Relaxed structures: Ti5MnRh4

Films of Ti5MnRh4 with (101) faces were cut to different thicknesses. Each has the bulk's composition, and bare surfaces. Indices refer to the conventional cell of the ordered crystal (P4/mmm). The in-plane lattice was held at the bulk's, and all atoms relaxed.

Ti5MnRh4 (P4/mmm), relaxed in PBEsol:
{"group": "P4/mmm", "cell": {"a": 2.961, "c": 16.05}, "sites": [["Mn", "1d", 0.5, 0.5, 0.5], ["Rh", "2h", 0.5, 0.5, 0.1089], ["Rh", "2h", 0.5, 0.5, 0.3089], ["Ti", "1a", 0, 0, 0], ["Ti", "2g", 0, 0, 0.2079], ["Ti", "2g", 0, 0, 0.4116]]}

The (101) surface of Ti5MnRh4 (P4/mmm), 5.8 Å film, relaxed in PBEsol:
20
Lattice="16.3179 0 0 0 2.9613 0 0 0 18.3086" pbc="T T F"
Ti 9.125 0 6.744
Rh 1.159 1.481 6.789
Rh 4.555 1.481 7.085
Ti 12.357 0 7.273
Ti 15.747 0 7.847
Mn 7.815 1.481 7.83
Ti 2.793 0 7.977
Rh 10.661 1.481 8.388
Ti 5.979 0 8.583
Rh 13.632 1.481 8.761
Rh 1.075 1.481 9.548
Ti 8.728 0 9.726
Rh 4.046 1.481 9.92
Ti 11.914 0 10.332
Ti 15.278 0 10.462
Mn 6.892 1.481 10.479
Ti 2.35 0 11.036
Rh 10.152 1.481 11.223
Rh 13.548 1.481 11.52
Ti 5.582 0 11.565

The (101) surface of Ti5MnRh4 (P4/mmm), 5.8 Å film, relaxed in r2SCAN:
20
Lattice="16.4063 0 0 0 2.9847 0 0 0 18.3086" pbc="T T F"
Ti 9.157 0 6.717
Rh 1.169 1.492 6.806
Rh 4.57 1.492 7.098
Ti 12.429 0 7.253
Ti 15.832 0 7.837
Mn 7.846 1.492 7.811
Ti 2.815 0 7.999
Rh 10.718 1.492 8.351
Ti 6.015 0 8.601
Rh 13.704 1.492 8.72
Rh 1.082 1.492 9.588
Ti 8.772 0 9.708
Rh 4.069 1.492 9.957
Ti 11.972 0 10.31
Ti 15.361 0 10.472
Mn 6.94 1.492 10.497
Ti 2.358 0 11.056
Rh 10.217 1.492 11.21
Rh 13.618 1.492 11.502
Ti 5.63 0 11.592

The (101) surface of Ti5MnRh4 (P4/mmm), 8.7 Å film, spin-polarized, relaxed in PBEsol:
30
Lattice="16.3179 0 0 0 2.9613 0 0 0 21.2204" pbc="T T F"
Ti 9.054 0 6.616
Rh 1.196 1.481 6.823
Ti 12.498 0 7.107
Rh 4.647 1.481 7.164
Mn 7.741 1.481 7.764
Ti 2.821 0 8.034
Ti 15.789 0 8.006
Rh 10.624 1.481 8.177
Ti 5.988 0 8.738
Rh 13.648 1.481 8.805
Ti 8.757 0 9.517
Rh 1.089 1.481 9.547
Rh 4.071 1.481 9.943
Ti 11.856 0 10.032
Ti 15.244 0 10.61
Mn 7.085 1.481 10.61
Ti 2.314 0 11.189
Rh 10.099 1.481 11.277
Ti 5.413 0 11.704
Rh 13.082 1.481 11.673
Rh 0.522 1.481 12.416
Ti 8.182 0 12.482
Rh 3.546 1.481 13.044
Ti 11.349 0 13.186
Ti 14.699 0 13.214
Mn 6.429 1.481 13.456
Ti 1.672 0 14.113
Rh 9.523 1.481 14.057
Rh 12.974 1.481 14.397
Ti 5.116 0 14.604

The (101) surface of Ti5MnRh4 (P4/mmm), 8.7 Å film, spin-polarized, relaxed in r2SCAN (doubtful):
30
Lattice="16.4063 0 0 0 2.9847 0 0 0 21.2204" pbc="T T F"
Ti 9.694 0 6.273
Ti 12.597 0 6.921
Rh 1.27 1.492 6.853
Mn 7.573 1.492 7.227
Rh 4.675 1.492 7.307
Ti 15.929 0 7.965
Ti 2.825 0 8.156
Rh 10.737 1.492 8.161
Rh 13.784 1.492 8.69
Ti 5.928 0 8.956
Ti 8.785 0 9.266
Rh 1.088 1.492 9.611
Ti 12.01 0 9.917
Rh 4.073 1.492 10.13
Ti 15.327 0 10.61
Mn 7.123 1.492 10.61
Rh 10.174 1.492 11.09
Ti 2.237 0 11.304
Rh 13.159 1.492 11.609
Ti 5.462 0 11.954
Ti 8.319 0 12.265
Rh 0.463 1.492 12.53
Ti 11.422 0 13.064
Rh 3.51 1.492 13.06
Ti 14.725 0 13.256
Rh 9.572 1.492 13.913
Mn 6.673 1.492 13.994
Ti 1.649 0 14.3
Rh 12.977 1.492 14.368
Ti 4.553 0 14.947

The (101) surface of Ti5MnRh4 (P4/mmm), 11.6 Å film, spin-polarized, relaxed in PBEsol:
40
Lattice="16.3179 0 0 0 2.9613 0 0 0 24.1322" pbc="T T F"
Ti 8.904 0 6.548
Rh 1.369 1.481 6.767
Rh 4.596 1.481 7.221
Ti 12.51 0 7.324
Mn 7.612 1.481 7.739
Ti 15.937 0 7.751
Ti 2.841 0 8.148
Rh 10.484 1.481 8.085
Ti 5.945 0 8.818
Rh 14.117 1.481 8.858
Ti 8.752 0 9.432
Rh 0.911 1.481 9.517
Ti 12.005 0 9.822
Rh 4.021 1.481 10.035
Mn 7.071 1.481 10.616
Ti 15.274 0 10.765
Rh 10.125 1.481 11.141
Ti 2.238 0 11.256
Rh 13.14 1.481 11.696
Ti 5.42 0 11.79
Ti 8.213 0 12.342
Rh 0.493 1.481 12.436
Ti 11.395 0 12.876
Rh 3.508 1.481 12.991
Ti 14.676 0 13.367
Mn 6.562 1.481 13.516
Rh 9.613 1.481 14.097
Ti 1.628 0 14.31
Rh 12.722 1.481 14.615
Ti 4.881 0 14.701
Ti 7.688 0 15.314
Rh 15.834 1.481 15.274
Ti 10.792 0 15.984
Rh 3.149 1.481 16.047
Ti 14.014 0 16.381
Mn 6.021 1.481 16.393
Ti 1.123 0 16.808
Rh 9.037 1.481 16.911
Rh 12.264 1.481 17.365
Ti 4.729 0 17.584
